Relaxed structures: PdSnTe4

One point defect at a time was put into PdSnTe4: Te vacancy (6-fold site); Sn-on-Te antisite (7-fold site); Sn interstitial. The perfect cell has 24 atoms. Its lattice was held, and the atoms relaxed.

PdSnTe4 (P2/m), relaxed in r2SCAN (VASP):
{"group": "P2/m", "cell": {"a": 5.617, "b": 4.17, "c": 7.203, "beta": 90.82}, "sites": [["Pd", "1a", 0, 0, 0], ["Sn", "1f", 0, 0.5, 0.5], ["Te", "2m", 0.2919, 0, 0.3136], ["Te", "2n", 0.2587, 0.5, 0.86]]}

PdSnTe4 (P2/m), relaxed in PBEsol (VASP):
{"group": "P2/m", "cell": {"a": 5.329, "b": 4.158, "c": 7.238, "beta": 90.48}, "sites": [["Pd", "1a", 0, 0, 0], ["Sn", "1f", 0, 0.5, 0.5], ["Te", "2m", 0.3033, 0, 0.3051], ["Te", "2n", 0.2703, 0.5, 0.8592]]}

A neutral Te vacancy (6-fold site) in PdSnTe4 (P2/m), 24-atom cell, relaxed in r2SCAN (VASP):
23
Lattice="-5.5664 0 7.1618 5.6664 0 7.2442 5.6164 8.3406 0.0412" pbc="T T T"
Te 1.419 2.12 0.951
Te -1.556 0 2.249
Te 3.823 4.133 2.43
Sn -0.063 2.219 3.505
Sn 5.554 6.121 3.546
Te 1.856 4.107 4.799
Te -1.281 2.042 6.177
Te 4.287 2.149 6.245
Te 4.335 6.299 6.218
Pd -5.533 0 7.139
Pd 0.097 4.13 7.158
Pd 5.714 4.21 7.199
Pd -0.136 0 7.416
Te 1.428 2.025 8.166
Te 1.469 6.22 8.154
Te 7.044 6.316 8.208
Te 3.873 4.207 9.633
Te -1.726 0 9.765
Sn 0.078 2.05 10.806
Sn 5.694 6.29 10.848
Te 1.906 4.234 12.002
Te 1.768 0 12.123
Te 4.337 6.192 13.448

A neutral Te vacancy (6-fold site) in PdSnTe4 (P2/m), 24-atom cell, relaxed in PBEsol (VASP):
23
Lattice="-5.3025 0 7.2125 5.3558 0 7.2629 5.3292 8.3163 0.0252" pbc="T T T"
Te 1.442 2.09 0.964
Te 3.776 4.194 2.257
Sn 0.043 2.06 3.584
Sn 5.372 6.256 3.609
Te 1.691 4.098 5.014
Te -1.368 2.01 6.215
Te 3.945 2.128 6.232
Te 3.961 6.306 6.24
Pd 0.058 4.123 7.208
Pd 5.387 4.193 7.233
Pd -0.185 0 7.46
Te 1.415 1.984 8.199
Te 1.469 6.226 8.202
Te 6.744 6.333 8.225
Te 3.737 0 9.415
Te 3.803 4.122 9.495
Te -1.778 0 9.747
Sn 0.024 2.08 10.837
Sn 5.353 6.236 10.863
Te 1.687 0 12.238
Te 1.718 4.219 12.251
Te 3.972 6.189 13.469
Pd 0.08 0 14.437

A neutral Sn-on-Te antisite (7-fold site) in PdSnTe4 (P2/m), 24-atom cell, relaxed in r2SCAN (VASP):
24
Lattice="-5.5664 0 7.1618 5.6664 0 7.2442 5.6164 8.3406 0.0412" pbc="T T T"
Sn 1.606 2.085 0.947
Te -1.557 0.033 2.174
Te 3.939 4.14 2.271
Sn 0.135 2.085 3.581
Sn 5.609 6.295 3.662
Te 1.664 4.206 5.024
Te 7.281 8.305 5.065
Te -1.423 2.085 6.179
Te 4.113 6.316 6.199
Te 4.284 2.085 6.268
Pd 0.026 4.184 7.226
Pd 5.699 4.191 7.222
Pd 0.082 8.32 7.181
Pd 5.642 8.327 7.268
Te 1.51 2.085 8.233
Te 1.505 6.263 8.244
Te 7.121 6.248 8.286
Te -1.627 0.03 9.433
Te 4.11 4.138 9.418
Sn 0.046 2.085 10.799
Sn 5.659 6.216 10.865
Te 1.695 0.005 12.189
Te 1.695 4.166 12.189
Te 4.163 6.195 13.402

A neutral Sn-on-Te antisite (7-fold site) in PdSnTe4 (P2/m), 24-atom cell, relaxed in PBEsol (VASP):
24
Lattice="-5.3025 0 7.2125 5.3558 0 7.2629 5.3292 8.3163 0.0252" pbc="T T T"
Sn 1.515 2.079 0.959
Te -1.583 0.015 2.166
Te 3.688 4.12 2.216
Sn 0.107 2.079 3.595
Sn 5.322 6.264 3.656
Te 1.633 4.184 5.064
Te 6.962 8.29 5.089
Te -1.395 2.079 6.213
Te 3.866 6.291 6.224
Te 3.961 2.079 6.26
Pd 5.349 4.186 7.249
Pd 0.019 8.289 7.224
Pd 0.029 4.168 7.255
Pd 5.358 8.307 7.28
Te 1.478 2.079 8.264
Te 6.786 6.224 8.305
Te 1.457 6.25 8.28
Te -1.615 0.038 9.429
Te 3.773 4.143 9.429
Sn 0.027 2.079 10.852
Sn 5.348 6.21 10.893
Te 1.641 0.002 12.309
Te 1.641 4.156 12.309
Te 3.892 6.184 13.462

A neutral Sn interstitial in PdSnTe4 (P2/m), 24-atom cell, relaxed in r2SCAN (VASP):
25
Lattice="-5.5664 0 7.1618 5.6664 0 7.2442 5.6164 8.3406 0.0412" pbc="T T T"
Te 1.309 2.061 0.997
Te 3.885 4.032 2.329
Te -1.811 0 2.443
Sn -0.129 2.192 3.561
Sn 5.488 6.148 3.602
Te 1.614 0 4.707
Te 1.59 4.112 4.933
Te -1.666 2.296 6.065
Te 3.951 6.045 6.106
Te 4.168 2.088 6.217
Sn -0.215 0 7.162
Pd 5.594 0 7.226
Pd -0.056 4.175 7.204
Pd 5.56 4.166 7.245
Pd 2.593 0 7.264
Te 1.359 6.28 8.2
Te 1.539 2.325 8.35
Te 7.155 6.016 8.391
Te 3.935 4.309 9.532
Te -1.764 0 9.595
Sn 0.055 2.062 10.818
Sn 5.671 6.279 10.859
Te 1.731 0 12.126
Te 1.64 4.228 12.136
Te 4.218 6.253 13.42

A neutral Sn interstitial in PdSnTe4 (P2/m), 24-atom cell, relaxed in PBEsol (VASP):
25
Lattice="-5.3025 0 7.2125 5.3558 0 7.2629 5.3292 8.3163 0.0252" pbc="T T T"
Te 1.314 2.075 1.003
Te 3.631 3.97 2.293
Sn -0.154 2.186 3.542
Sn 5.176 6.131 3.567
Te 1.527 0 4.673
Te 1.536 4.059 4.988
Te -1.635 2.298 6.084
Te 3.694 6.018 6.11
Te 3.89 2.135 6.243
Sn -0.294 0 7.213
Pd 2.374 0 7.189
Pd 5.28 0 7.272
Pd -0.053 4.133 7.251
Pd 5.276 4.184 7.276
Te 1.34 6.241 8.241
Te 1.502 2.315 8.413
Te 6.831 6.001 8.438
Te 3.658 4.346 9.531
Te 3.621 0 9.618
Te -1.748 0 9.664
Sn 0.045 2.046 10.906
Sn 5.375 6.27 10.932
Te 1.563 4.258 12.226
Te 1.648 0 12.304
Te 3.917 6.181 13.48
